Computed properties of Sc3In3Al2N8 (P2/m)

This crystal was built from Sc3In3Ga2N8 (P2/m; itself made from ScN by substitution) by replacing Ga by Al.

r2SCAN: meta-GGA DFT, gave the structure
HSE06: hybrid DFT, at the r2SCAN geometry
PBEsol: plane-wave DFT, relaxed for itself

Computing times, on virtual CPUs of a shared AMD EPYC server
Method | k-points | One run
r2SCAN | 5×4×5 | 82 s on 1 CPU
PBEsol | 5×4×5 | 43 s on 1 CPU
r2SCAN+D3(BJ) | 5×4×5 | 43 s on 1 CPU
HSE06 | 3×2×3 | 64 s on 1 CPU
HISS | 3×2×3 | 72 s on 1 CPU
One run is the wall time to compute the 16-atom cell from scratch, at fixed geometry with those k-points, plus any analysis of its bands, orbitals and charges, which differs between methods.

Property | Method and value
Band gap (eV) | r2SCAN gives 2.40, HSE06 gives 3.15, PBEsol gives 1.97
Formation energy (eV/atom) | r2SCAN gives −1.028, PBEsol gives −0.929
Volume per atom (Å³) | r2SCAN gives 11.11, PBEsol gives 11.02
Mean static permittivity | r2SCAN gives 49.6, PBEsol gives 49.0
Bulk modulus (GPa) | PBEsol gives 207
Harmonic-mean electron mass (m_e) | r2SCAN gives 0.872

In r2SCAN the gap is indirect; the valence edge is mainly N p.

At 0 K, r2SCAN finds no imaginary vibration at the zone centre.

The crystal is monoclinic (P2/m). Its primitive cell in extended XYZ format, in Å:
16
Lattice="-5.489 -0.0147 0 0 0 -6.3223 1.8299 -5.1196 0" pbc="T T T"
N 0.067 -3.825 -3.161
N 0.122 -3.884 0
N -0.828 -1.207 -1.606
N -2.831 -3.927 -1.606
N -3.727 -1.31 -3.161
N -0.828 -1.207 -4.716
N -2.831 -3.927 -4.716
N -3.781 -1.251 0
Sc 0.915 -2.56 -4.741
Sc 0.915 -2.56 -1.581
Sc -1.83 -2.567 -3.161
Al 0 0 0
Al 0 0 -3.161
In -2.745 -0.007 -4.733
In -1.83 -2.567 0
In -2.745 -0.007 -1.59

Sc has 6 N at 2.19 to 2.30 Å; Al has 6 N at 2.11 to 2.19 Å; In has 6 N at 2.26 to 2.35 Å.